MgAgCu (P4/nmm)

The starting structure is a calculated one from the Alexandria database (agm003606497).

Method
r2SCAN: meta-GGA DFT (our DFT code), gave the structure
PBEsol: plane-wave DFT (our DFT code), relaxed for itself
PET-MAD-S 1.6: machine-learned potential, relaxed for itself

Computing times, on virtual CPUs of a shared AMD EPYC server
Method | k-points | One run
r2SCAN (our DFT code) | 12×12×4 | 48 s on 1 CPU
r2SCAN (VASP) | 12×12×4 | not given
PBEsol (our DFT code) | 12×12×4 | 26 s on 1 CPU
TASK (VASP) | 12×12×4 | not given
r2SCAN+SOC (our DFT code) | 12×12×4 | 60 s on 2 CPUs
HSE06 (our DFT code) | 11×11×4 | 82 s on 6 CPUs
PET-MAD-S 1.6 | n/a | under 1 s on 1 CPU
One run is the wall time to compute the 6-atom cell from scratch, at fixed geometry with those k-points, plus any analysis of its bands, orbitals and charges, which differs between methods.

The density of states is a broadened average over interpolated bands, and can be 20% or more from the value at the Fermi level itself.

Structure
The crystal is tetragonal (P4/nmm). Its primitive cell in POSCAR format:
MgAgCu
1.0
3.0762 0 0
0 3.0762 0
0 0 10.0197
Mg Cu Ag
2 2 2
Direct
0.5 0 0.2208
0 0.5 0.7792
0.5 0 0.941
0 0.5 0.059
0.5 0 0.5946
0 0.5 0.4054

Properties
Property | Method and value
Formation energy (eV/atom) | r2SCAN gives −0.074, PBEsol gives −0.090, PET-MAD-S 1.6 gives −0.081
Volume per atom (Å³) | r2SCAN gives 15.80, PBEsol gives 15.50, PET-MAD-S 1.6 gives 15.83
Bulk modulus (GPa) | PBEsol gives 88, PET-MAD-S 1.6 gives 73
Density of states at E_F (states/eV per atom) | r2SCAN gives 0.30, PBEsol gives 0.31
Shear modulus (GPa) | PBEsol gives 43, PET-MAD-S 1.6 gives 29
Debye temperature from elasticity (K) | PBEsol gives 329, PET-MAD-S 1.6 gives 275
Highest phonon at Γ (cm⁻¹) | PBEsol gives 261, PET-MAD-S 1.6 gives 259

It has no band gap in r2SCAN. It has none in HSE06 either. The force field EAM has no result, as it relaxes the parent to another structure.

Stability
At 0 K, PBEsol finds no imaginary vibration at the zone centre, though PET-MAD-S 1.6 finds it unstable, with imaginary vibration in a supercell of 24 atoms (down to 28i cm⁻¹).